Relaxed structures: AgIn

Biaxial strain was applied to AgIn in the (0001) plane. Positive strain is tensile. The atoms and the rest of the lattice relaxed, so that the only stress is the imposed one.

AgIn (R-3m), +1% biaxial strain in the (0001) plane, relaxed in PBEsol (VASP):
{"group": "R-3m", "cell": {"a": 3.2, "c": 13.716}, "sites": [["Ag", "3a", 0, 0, 0], ["In", "3b", 0, 0, 0.5]]}

AgIn (R-3m), +2% biaxial strain in the (0001) plane, relaxed in PBEsol (VASP):
{"group": "R-3m", "cell": {"a": 3.232, "c": 13.607}, "sites": [["Ag", "3a", 0, 0, 0], ["In", "3b", 0, 0, 0.5]]}

AgIn (R-3m), +3% biaxial strain in the (0001) plane, relaxed in PBEsol (VASP):
{"group": "R-3m", "cell": {"a": 3.264, "c": 13.491}, "sites": [["Ag", "3a", 0, 0, 0], ["In", "3b", 0, 0, 0.5]]}

AgIn (R-3m), +3% biaxial strain in the (0001) plane, other dimensions held, relaxed in PBEsol (VASP):
{"group": "R-3m", "cell": {"a": 3.264, "c": 13.822}, "sites": [["Ag", "3a", 0, 0, 0], ["In", "3b", 0, 0, 0.5]]}
